Relaxed structures: MgAg5Cd4

Biaxial strain was applied to MgAg5Cd4 in the (110) plane. Positive strain is tensile. The atoms and the rest of the lattice relaxed, so that the only stress is the imposed one.

MgAg5Cd4 (P4/mmm), relaxed in r2SCAN (VASP):
{"group": "P4/mmm", "cell": {"a": 3.393, "c": 16.151}, "sites": [["Ag", "1b", 0, 0, 0.5], ["Ag", "2g", 0, 0, 0.0956], ["Ag", "2g", 0, 0, 0.2987], ["Cd", "2h", 0.5, 0.5, 0.1971], ["Cd", "2h", 0.5, 0.5, 0.3992], ["Mg", "1c", 0.5, 0.5, 0]]}

MgAg5Cd4 (P4/mmm), -1% biaxial strain in the (110) plane, relaxed in r2SCAN (VASP):
{"group": "Cmmm", "cell": {"a": 4.75, "b": 4.834, "c": 15.99}, "sites": [["Ag", "2d", 0, 0, 0.5], ["Ag", "4k", 0, 0, 0.0956], ["Ag", "4k", 0, 0, 0.2987], ["Cd", "4l", 0, 0.5, 0.1972], ["Cd", "4l", 0, 0.5, 0.3991], ["Mg", "2b", 0, 0.5, 0]]}

MgAg5Cd4 (P4/mmm), -1% biaxial strain in the (110) plane, relaxed in PBEsol (VASP):
{"group": "Cmmm", "cell": {"a": 4.708, "b": 4.791, "c": 15.798}, "sites": [["Ag", "2d", 0, 0, 0.5], ["Ag", "4k", 0, 0, 0.0964], ["Ag", "4k", 0, 0, 0.299], ["Cd", "4l", 0, 0.5, 0.1978], ["Cd", "4l", 0, 0.5, 0.3993], ["Mg", "2b", 0, 0.5, 0]]}

MgAg5Cd4 (P4/mmm), -2% biaxial strain in the (110) plane, relaxed in r2SCAN (VASP):
{"group": "Cmmm", "cell": {"a": 4.702, "b": 4.869, "c": 15.829}, "sites": [["Ag", "2d", 0, 0, 0.5], ["Ag", "4k", 0, 0, 0.0956], ["Ag", "4k", 0, 0, 0.2986], ["Cd", "4l", 0, 0.5, 0.1972], ["Cd", "4l", 0, 0.5, 0.3989], ["Mg", "2b", 0, 0.5, 0]]}

MgAg5Cd4 (P4/mmm), -2% biaxial strain in the (110) plane, relaxed in PBEsol (VASP):
{"group": "Cmmm", "cell": {"a": 4.66, "b": 4.826, "c": 15.638}, "sites": [["Ag", "2d", 0, 0, 0.5], ["Ag", "4k", 0, 0, 0.0963], ["Ag", "4k", 0, 0, 0.2989], ["Cd", "4l", 0, 0.5, 0.1978], ["Cd", "4l", 0, 0.5, 0.3991], ["Mg", "2b", 0, 0.5, 0]]}

MgAg5Cd4 (P4/mmm), -3% biaxial strain in the (110) plane, relaxed in r2SCAN (VASP):
{"group": "Cmmm", "cell": {"a": 4.654, "b": 4.901, "c": 15.667}, "sites": [["Ag", "2d", 0, 0, 0.5], ["Ag", "4k", 0, 0, 0.0955], ["Ag", "4k", 0, 0, 0.2985], ["Cd", "4l", 0, 0.5, 0.1973], ["Cd", "4l", 0, 0.5, 0.3989], ["Mg", "2b", 0, 0.5, 0]]}

MgAg5Cd4 (P4/mmm), -3% biaxial strain in the (110) plane, relaxed in PBEsol (VASP):
{"group": "Cmmm", "cell": {"a": 4.613, "b": 4.858, "c": 15.479}, "sites": [["Ag", "2d", 0, 0, 0.5], ["Ag", "4k", 0, 0, 0.0962], ["Ag", "4k", 0, 0, 0.2988], ["Cd", "4l", 0, 0.5, 0.1978], ["Cd", "4l", 0, 0.5, 0.399], ["Mg", "2b", 0, 0.5, 0]]}

MgAg5Cd4 (P4/mmm), -3% biaxial strain in the (110) plane, other dimensions held, relaxed in r2SCAN (VASP):
{"group": "Cmmm", "cell": {"a": 4.654, "b": 4.798, "c": 15.667}, "sites": [["Ag", "2d", 0, 0, 0.5], ["Ag", "4k", 0, 0, 0.0952], ["Ag", "4k", 0, 0, 0.2983], ["Cd", "4l", 0, 0.5, 0.1969], ["Cd", "4l", 0, 0.5, 0.3989], ["Mg", "2b", 0, 0.5, 0]]}

MgAg5Cd4 (P4/mmm), -3% biaxial strain in the (110) plane, other dimensions held, relaxed in PBEsol (VASP):
{"group": "Cmmm", "cell": {"a": 4.613, "b": 4.755, "c": 15.479}, "sites": [["Ag", "2d", 0, 0, 0.5], ["Ag", "4k", 0, 0, 0.0958], ["Ag", "4k", 0, 0, 0.2986], ["Cd", "4l", 0, 0.5, 0.1974], ["Cd", "4l", 0, 0.5, 0.399], ["Mg", "2b", 0, 0.5, 0]]}
